Relaxed structures: NbS2

Films of NbS2 were cut with (001), (100), (110) or (101) faces. Each has the bulk's composition, and bare surfaces. The in-plane lattice was held at the bulk's, and all atoms relaxed.

The (001) surface of NbS2 (P42/mnm), 9.9 Å film, relaxed in PBEsol (GPAW):
18
Lattice="5.9979 0 0 0 5.9979 0 0 0 21.2227" pbc="T T F"
S 1.649 1.649 6.251
S 4.349 4.349 6.251
Nb 0 0 6.857
Nb 2.999 2.999 7.671
S 4.7 1.298 8.219
S 1.298 4.7 8.219
Nb 0 0 9.749
S 1.852 1.852 9.662
S 4.146 4.146 9.662
Nb 2.999 2.999 11.474
S 4.851 1.147 11.561
S 1.147 4.851 11.561
S 1.701 1.701 13.004
S 4.297 4.297 13.004
Nb 0 0 13.551
Nb 2.999 2.999 14.366
S 4.648 1.35 14.972
S 1.35 4.648 14.972

The (100) surface of NbS2 (P42/mnm), 9.0 Å film, relaxed in PBEsol (GPAW):
9
Lattice="5.9979 0 0 0 3.289 0 0 0 21.4883" pbc="T T F"
S 3.803 0 6.377
Nb 3.037 1.645 7.897
S 1.471 0 8.761
S 4.574 1.645 9.627
Nb 0 0 10.744
S 1.423 1.645 11.861
S 4.527 0 12.727
Nb 2.961 1.645 13.591
S 2.195 0 15.111

The (110) surface of NbS2 (P42/mnm), 8.5 Å film, relaxed in PBEsol (GPAW):
12
Lattice="3.289 0 0 0 8.4823 0 0 0 20.7631" pbc="T T F"
S 0 0 6.264
Nb 1.645 0 7.932
S 1.645 2.549 8.108
S 1.645 5.933 8.108
Nb 0 4.241 8.657
S 0 0 9.805
S 0 4.241 10.958
Nb 0 0 12.106
S 1.645 1.692 12.655
S 1.645 6.791 12.655
Nb 1.645 4.241 12.831
S 0 4.241 14.499

The (101) surface of NbS2 (P42/mnm), 8.7 Å film, relaxed in PBEsol (GPAW):
18
Lattice="5.9979 0 0 0 6.8405 0 0 0 20.4543" pbc="T T F"
S 1.496 1.948 6.003
S 1.503 5.369 6.003
Nb 1.912 0.242 7.592
Nb 1.087 3.662 7.592
S 4.154 0.27 8.046
S 4.843 3.69 8.046
S 1.437 1.913 9.377
S 1.562 5.333 9.377
Nb 2.999 0.257 10.227
Nb 0 3.678 10.227
S 4.436 2.022 11.078
S 4.561 5.442 11.078
S 1.844 0.245 12.408
S 1.155 3.665 12.408
Nb 4.086 0.273 12.862
Nb 4.911 3.693 12.862
S 4.495 1.987 14.451
S 4.502 5.407 14.451
